Relaxed structures: K2Hf2O5

Biaxial strain was applied to K2Hf2O5 in the (001) plane. Positive strain is tensile. Indices refer to the conventional cell of the ordered crystal (Pnna). The atoms and the rest of the lattice relaxed, so that the only stress is the imposed one.

K2Hf2O5 (Pnna), relaxed in PBEsol (VASP):
{"group": "Pnna", "cell": {"a": 5.781, "b": 10.643, "c": 8.652}, "sites": [["Hf", "8e", 0.0331, 0.5762, 0.6594], ["K", "8e", 0.0674, 0.6666, 0.0759], ["O", "4c", 0.25, 0, 0.2541], ["O", "4c", 0.25, 0, 0.6755], ["O", "4d", 0.0061, 0.25, 0.25], ["O", "8e", 0.1278, 0.1064, 0.9492]]}

K2Hf2O5 (Pnna), -0.75% biaxial strain in the (001) plane, relaxed in PBEsol (VASP):
{"group": "Pnna", "cell": {"a": 5.738, "b": 10.563, "c": 8.722}, "sites": [["Hf", "8e", 0.0329, 0.5767, 0.6585], ["K", "8e", 0.0695, 0.666, 0.0756], ["O", "4c", 0.25, 0, 0.2538], ["O", "4c", 0.25, 0, 0.6772], ["O", "4d", 0.0091, 0.25, 0.25], ["O", "8e", 0.1281, 0.1076, 0.9496]]}

K2Hf2O5 (Pnna), -1.5% biaxial strain in the (001) plane, relaxed in PBEsol (VASP):
{"group": "Pnna", "cell": {"a": 5.694, "b": 10.484, "c": 8.792}, "sites": [["Hf", "8e", 0.0326, 0.5771, 0.6576], ["K", "8e", 0.0717, 0.6654, 0.0753], ["O", "4c", 0.25, 0, 0.2535], ["O", "4c", 0.25, 0, 0.6788], ["O", "4d", 0.0122, 0.25, 0.25], ["O", "8e", 0.1283, 0.1087, 0.9499]]}

K2Hf2O5 (Pnna), -2.25% biaxial strain in the (001) plane, relaxed in PBEsol (VASP):
{"group": "Pnna", "cell": {"a": 5.651, "b": 10.404, "c": 8.866}, "sites": [["Hf", "8e", 0.0323, 0.5775, 0.6566], ["K", "8e", 0.0735, 0.6646, 0.0751], ["O", "4c", 0.25, 0, 0.2532], ["O", "4c", 0.25, 0, 0.6805], ["O", "4d", 0.0154, 0.25, 0.25], ["O", "8e", 0.1283, 0.1098, 0.9503]]}

K2Hf2O5 (Pnna), -2.25% biaxial strain in the (001) plane, other dimensions held, relaxed in PBEsol (VASP):
{"group": "Pnna", "cell": {"a": 5.651, "b": 10.404, "c": 8.653}, "sites": [["Hf", "8e", 0.0321, 0.5765, 0.6592], ["K", "8e", 0.073, 0.6659, 0.0717], ["O", "4c", 0.25, 0, 0.2583], ["O", "4c", 0.25, 0, 0.6737], ["O", "4d", 0.0165, 0.25, 0.25], ["O", "8e", 0.1279, 0.1095, 0.9485]]}
